Relaxed structures: LiZn3

One point defect at a time was put into LiZn3: Li vacancy; Zn-on-Li antisite; Zn vacancy. The perfect cell has 24 atoms. Its lattice was held, and the atoms relaxed.

LiZn3 (P63/mmc), relaxed in r2SCAN (VASP):
{"group": "P6_3/mmc", "cell": {"a": 5.434, "c": 4.312}, "sites": [["Li", "2d", "1/3", "2/3", 0.75], ["Zn", "6h", 0.1671, 0.3342, 0.25]]}

LiZn3 (P63/mmc), relaxed in PBE (GPAW):
{"group": "P6_3/mmc", "cell": {"a": 5.51, "c": 4.369}, "sites": [["Li", "2c", "1/3", "2/3", 0.25], ["Zn", "6h", 0.1674, 0.3348, 0.75]]}

A neutral Li vacancy in LiZn3 (P63/mmc), 24-atom cell, relaxed in r2SCAN (VASP):
{"group": "R32", "cell": {"a": 9.413, "c": 12.935}, "sites": [["Li", "6c", 0, 0, 0.3307], ["Li", "9e", 0, 0.6683, 0.5], ["Zn", "9d", 0, 0.4995, 0], ["Zn", "9e", 0, 0.1671, 0.5], ["Zn", "18f", 0.0002, 0.1628, 0.837], ["Zn", "18f", 0.0035, 0.5029, 0.6665]]}

A neutral Li vacancy in LiZn3 (P63/mmc), 24-atom cell, relaxed in PBE (GPAW):
{"group": "R32", "cell": {"a": 9.543, "c": 13.108}, "sites": [["Li", "6c", 0, 0, 0.1673], ["Li", "9d", 0, 0.6676, 0], ["Zn", "9d", 0, 0.1676, 0], ["Zn", "9e", 0, 0.4993, 0.5], ["Zn", "18f", 0.0011, 0.1629, 0.3365], ["Zn", "18f", 0.0048, 0.5038, 0.1666]]}

A neutral Zn-on-Li antisite in LiZn3 (P63/mmc), 24-atom cell, relaxed in r2SCAN (VASP):
{"group": "R32", "cell": {"a": 9.413, "c": 12.935}, "sites": [["Li", "6c", 0, 0, 0.3361], ["Li", "9e", 0, 0.6703, 0.5], ["Zn", "3a", 0, 0, 0], ["Zn", "9d", 0, 0.5003, 0], ["Zn", "9e", 0, 0.1673, 0.5], ["Zn", "18f", 0.0011, 0.1676, 0.8325], ["Zn", "18f", 0.002, 0.5024, 0.3332]]}

A neutral Zn-on-Li antisite in LiZn3 (P63/mmc), 24-atom cell, relaxed in PBE (GPAW):
{"group": "R32", "cell": {"a": 9.543, "c": 13.108}, "sites": [["Li", "6c", 0, 0, 0.1655], ["Li", "9d", 0, 0.6685, 0], ["Zn", "3b", 0, 0, 0.5], ["Zn", "9d", 0, 0.1667, 0], ["Zn", "9e", 0, 0.5004, 0.5], ["Zn", "18f", 0.0012, 0.1677, 0.3324], ["Zn", "18f", 0.0026, 0.5033, 0.8329]]}

A neutral Zn vacancy in LiZn3 (P63/mmc), 24-atom cell, relaxed in r2SCAN (VASP):
23
Lattice="2.7172 -4.7063 -4.3116 -5.4344 0 -4.3116 2.7172 4.7063 -4.3116" pbc="T T T"
Zn 0.036 -1.542 -9.728
Zn -1.345 0.803 -9.71
Zn 1.345 0.795 -9.708
Zn -2.754 -3.245 -7.583
Li -2.691 1.479 -7.564
Zn -1.326 3.876 -7.585
Li -0.065 -3.07 -7.527
Zn 1.347 -0.77 -7.543
Zn 4.058 -0.836 -7.516
Zn 0.007 1.551 -7.548
Li 2.739 1.581 -7.545
Li -2.674 -1.546 -5.516
Zn 1.349 -3.934 -5.406
Zn 0.023 -1.566 -5.381
Zn -4.015 0.819 -5.39
Zn -1.317 0.802 -5.363
Zn 1.361 0.767 -5.383
Li 0.017 3.147 -5.39
Zn 2.702 3.136 -5.373
Li 2.759 -1.543 -5.264
Zn -1.412 -0.774 -3.264
Zn 1.248 -0.762 -3.196
Zn -0.023 1.62 -3.194

A neutral Zn vacancy in LiZn3 (P63/mmc), 24-atom cell, relaxed in PBE (GPAW):
23
Lattice="2.7548 -4.7715 -4.3692 -5.5096 0 -4.3692 2.7548 4.7715 -4.3692" pbc="T T T"
Zn 0.027 -1.568 -9.85
Zn -1.357 0.816 -9.836
Zn 1.367 0.809 -9.845
Zn -2.786 -3.253 -7.682
Li -2.735 1.502 -7.653
Zn -1.342 3.93 -7.683
Li -0.067 -3.12 -7.639
Zn 1.353 -0.78 -7.645
Zn 4.119 -0.838 -7.628
Zn 0.001 1.562 -7.648
Li 2.763 1.595 -7.646
Li -2.699 -1.562 -5.572
Zn 1.361 -3.985 -5.482
Zn 0.028 -1.583 -5.456
Zn -4.093 0.818 -5.461
Li 0.003 3.182 -5.461
Li 2.807 -1.556 -5.351
Zn -1.345 0.807 -5.442
Zn 1.385 0.779 -5.447
Zn 2.739 3.172 -5.441
Zn -1.421 -0.785 -3.294
Zn 1.299 -0.786 -3.24
Zn -0.023 1.645 -3.24
